Relaxed structures: Pb2SeTe

In Pb2SeTe, a fraction x of the Te atoms was replaced by S. Every composition used one cell of 8 atoms with 2 of these sites, and the atoms and the lattice relaxed.

Pb2SeTe (C2/m), relaxed in HSE06 (our DFT code):
{"group": "C2/m", "cell": {"a": 14.892, "b": 4.484, "c": 7.757, "beta": 99.93}, "sites": [["Pb", "2b", 0, 0.5, 0], ["Pb", "2c", 0, 0, 0.5], ["Pb", "4i", 0.2438, 0.5, 0.7689], ["Se", "4i", 0.1191, 0, 0.8735], ["Te", "4i", 0.1314, 0.5, 0.3763]]}

Pb2SeTe (C2/m), relaxed in r2SCAN (our DFT code):
{"group": "C2/m", "cell": {"a": 14.924, "b": 4.494, "c": 7.765, "beta": 99.87}, "sites": [["Pb", "2b", 0, 0.5, 0], ["Pb", "2c", 0, 0, 0.5], ["Pb", "4i", 0.2438, 0.5, 0.7694], ["Se", "4i", 0.119, 0, 0.8735], ["Te", "4i", 0.1313, 0.5, 0.3761]]}

Pb2SeTe (C2/m), relaxed in GAM (VASP):
{"group": "C2/m", "cell": {"a": 15.422, "b": 4.646, "c": 8.055, "beta": 100.01}, "sites": [["Pb", "2b", 0, 0.5, 0], ["Pb", "2c", 0, 0, 0.5], ["Pb", "4i", 0.2441, 0.5, 0.7669], ["Se", "4i", 0.1208, 0, 0.8748], ["Te", "4i", 0.1298, 0.5, 0.3754]]}

Pb2SeTe (C2/m), relaxed in LDA (CP2K):
{"group": "C2/m", "cell": {"a": 14.514, "b": 4.371, "c": 7.54, "beta": 99.83}, "sites": [["Pb", "2b", 0, 0.5, 0], ["Pb", "2c", 0, 0, 0.5], ["Pb", "4i", 0.2439, 0.5, 0.7714], ["Se", "4i", 0.1182, 0, 0.873], ["Te", "4i", 0.1321, 0.5, 0.3765]]}

Pb4Se2TeS (Cm), relaxed in HSE06 (our DFT code):
{"group": "Cm", "cell": {"a": 14.568, "b": 4.387, "c": 7.599, "beta": 99.84}, "sites": [["Pb", "2a", 0.2549, 0.5, 0.7574], ["Pb", "2a", 0.2609, 0, 0.2569], ["Pb", "2a", 0.491, 0.5, 0.5163], ["Pb", "2a", 0.4998, 0, 0.9865], ["S", "2a", 0.3675, 0, 0.6187], ["Se", "2a", 0.1262, 0, 0.8708], ["Se", "2a", 0.3793, 0.5, 0.1223], ["Te", "2a", 0.1204, 0.5, 0.3712]]}

Pb4Se2TeS (Cm), relaxed in r2SCAN (our DFT code):
{"group": "Cm", "cell": {"a": 14.587, "b": 4.396, "c": 7.603, "beta": 99.84}, "sites": [["Pb", "2a", 0.2554, 0.5, 0.7569], ["Pb", "2a", 0.2607, 0, 0.2551], ["Pb", "2a", 0.4909, 0.5, 0.5161], ["Pb", "2a", 0.4999, 0, 0.9853], ["S", "2a", 0.3672, 0, 0.6197], ["Se", "2a", 0.1263, 0, 0.8719], ["Se", "2a", 0.3793, 0.5, 0.1231], ["Te", "2a", 0.1203, 0.5, 0.3719]]}

Pb4Se2TeS (Cm), relaxed in GAM (VASP):
{"group": "Cm", "cell": {"a": 15.709, "b": 4.513, "c": 7.816, "beta": 98.82}, "sites": [["Pb", "2a", 0.0036, 0, 0.5183], ["Pb", "2a", 0.0099, 0.5, 0.9906], ["Pb", "2a", 0.2667, 0.5, 0.7544], ["Pb", "2a", 0.2713, 0, 0.2659], ["S", "2a", 0.356, 0, 0.6178], ["Se", "2a", 0.113, 0, 0.8654], ["Se", "2a", 0.3666, 0.5, 0.1182], ["Te", "2a", 0.1129, 0.5, 0.3695]]}

Pb4Se2TeS (Cm), relaxed in LDA (CP2K):
{"group": "Cm", "cell": {"a": 14.181, "b": 4.276, "c": 7.387, "beta": 99.84}, "sites": [["Pb", "2a", 0.2561, 0.5, 0.7562], ["Pb", "2a", 0.26, 0, 0.2517], ["Pb", "2a", 0.4904, 0.5, 0.5155], ["Pb", "2a", 0.4997, 0, 0.9829], ["S", "2a", 0.3667, 0, 0.6215], ["Se", "2a", 0.127, 0, 0.8742], ["Se", "2a", 0.3801, 0.5, 0.125], ["Te", "2a", 0.12, 0.5, 0.373]]}

Pb2SeS (C2/m), relaxed in HSE06 (our DFT code):
{"group": "C2/m", "cell": {"a": 14.24, "b": 4.291, "c": 7.432, "beta": 100.0}, "sites": [["Pb", "2b", 0, 0.5, 0], ["Pb", "2c", 0, 0, 0.5], ["Pb", "4i", 0.2461, 0, 0.2605], ["S", "4i", 0.1219, 0.5, 0.3744], ["Se", "4i", 0.1283, 0, 0.8755]]}

Pb2SeS (C2/m), relaxed in GAM (VASP):
{"group": "C2/m", "cell": {"a": 14.663, "b": 4.42, "c": 7.663, "beta": 100.03}, "sites": [["Pb", "2b", 0, 0.5, 0], ["Pb", "2c", 0, 0, 0.5], ["Pb", "4i", 0.2461, 0, 0.2612], ["S", "4i", 0.1228, 0.5, 0.3754], ["Se", "4i", 0.1276, 0, 0.8748]]}
